Tetragonal Au2PSe4 from first principles

This crystal was modelled from Cu2PSe4 (I-42m) by replacing Cu by Au.

The geometry is from r2SCAN (our DFT code, 500 eV cutoff) under symmetry constraints. Single-point runs followed with the hybrid M06-SX (VASP). Values from PBEsol (our DFT code) and r2SCAN+rVV10+SOC (our DFT code) follow a separate relaxation.

Computing times, on virtual CPUs of a shared AMD EPYC server
Method | k-points | One run
r2SCAN (our DFT code) | 9×9×9 | 2.1 min on 1 CPU
r2SCAN (GPAW) | 9×9×9 | not given
PBEsol (our DFT code) | 9×9×9 | 86 s on 1 CPU
MS1 (VASP) | 9×9×9 | not given
r2SCAN+rVV10+SOC (our DFT code) | 9×9×9 | 2.9 min on 2 CPUs
HSE06 (our DFT code) | 7×7×7 | 2.5 min on 8 CPUs
M06-SX (VASP) | 8×8×8 | not given
One run is the wall time to compute the 7-atom cell from scratch, at fixed geometry with those k-points, plus any analysis of its bands, orbitals and charges, which differs between methods. M06-SX (VASP) takes its exact exchange from every second k-point along each axis.

The formation energy's elemental references include orthorhombic P. M06-SX tends to make a metal's bands too wide and its moments too large, so a GGA is often nearer to measurement. M06-SX is a screened hybrid meta-GGA of the Minnesota family, meant for both molecules and solids. The density of states is a broadened average over interpolated bands, and can be 20% or more from the value at the Fermi level itself.

The crystal is tetragonal, I-42m (No. 121), with a = 5.757 Å, c = 10.739 Å. Its sites are P 2a (0, 0, 0); Au 4d (0, 1/2, 1/4); Se 8i (0.262, 0.262, 0.3961).

Property | Method and value
Formation energy (eV/atom) | r2SCAN gives 0.023, PBEsol gives 0.055, r2SCAN+rVV10+SOC gives 0.055
Volume per atom (Å³) | r2SCAN gives 25.42, PBEsol gives 24.28, r2SCAN+rVV10+SOC gives 24.43
Bulk modulus (GPa) | PBEsol gives 34
Density of states at E_F (states/eV per atom) | r2SCAN gives 0.71, PBEsol gives 0.67, r2SCAN+rVV10+SOC gives 0.65, M06-SX gives 0.58
Shear modulus (GPa) | PBEsol gives 8
Debye temperature from elasticity (K) | PBEsol gives 119
Highest phonon at Γ (cm⁻¹) | PBEsol gives 370

It has no band gap in r2SCAN, and the states at the Fermi level are mainly Se p and Au d. It has none in HSE06 or M06-SX either. The machine-learned potential SevenNet-l3i5 has no result, as it relaxes the crystal to another structure.

At 0 K, PBEsol finds an imaginary vibration in a supercell of 56 atoms, which may only come from too few k-points. In r2SCAN it is unstable against its elements.